Computed properties of PtPdNiSi3 (Pm)

The starting structure is that of NiSi (Pmmn), with 1/3 of the Ni replaced by Pt and 1/3 of the Ni replaced by Pd in one ordered arrangement.

Method
Structure relaxed by r2SCAN in our DFT code. Also run on that structure: the hybrid HSE06 (our DFT code). Relaxed separately: PBEsol (our DFT code) and the machine-learned potential SevenNet-0.

Computing times, on virtual CPUs of a shared Intel Xeon server
Method | k-points | One run
r2SCAN (our DFT code) | 7×10×3 | 2.9 min on 2 CPUs
r2SCAN (VASP) | 7×10×3 | not given
PBEsol (our DFT code) | 7×10×3 | 9.4 min on 1 CPU
r2SCAN+rVV10 (our DFT code) | 7×10×3 | 7.6 min on 1 CPU
HISS (our DFT code) | 7×10×3 | 6.2 min on 6 CPUs
HSE06 (our DFT code) | 7×10×3 | 8.4 min on 6 CPUs
SevenNet-0 | n/a | under 1 s on 1 CPU
One run is the wall time to compute the 12-atom cell from scratch, at fixed geometry with those k-points, plus any analysis of its bands, orbitals and charges, which differs between methods.

The properties listed below are for a state with no moment on Ni. HSE06 tends to make a metal's bands too wide and its moments too large, so a GGA is often nearer to measurement. The density of states is a broadened average over interpolated bands, and can be 20% or more from the value at the Fermi level itself.

Structure
The crystal is monoclinic (Pm). Its primitive cell in extended XYZ format, in Å:
12
Lattice="4.8954 0 -0.0022 0 3.3001 0 -0.0044 0 9.9661" pbc="T T T"
Si 4.105 0 9.827
Si 0.693 1.65 8.269
Si 4.1 0 6.655
Si 0.702 1.65 5.025
Si 4.066 0 3.453
Si 0.826 1.65 1.666
Ni 3.291 1.65 8.223
Ni 3.29 1.65 5.061
Pd 1.662 0 9.854
Pd 1.67 0 6.663
Pt 1.612 0 3.409
Pt 3.324 1.65 1.644

Properties
Property | r2SCAN | HSE06 | PBEsol | SevenNet-0
Formation energy (eV/atom) | −0.455 | n/a | −0.571 | −0.475
Volume per atom (Å³) | 13.42 | n/a | 13.25 | 13.68
Density of states within 0.4 eV of E_F (states/eV per atom) | 0.25 | 0.21 | 0.27 | n/a

It has no band gap in r2SCAN. It has none in HISS or HSE06 either.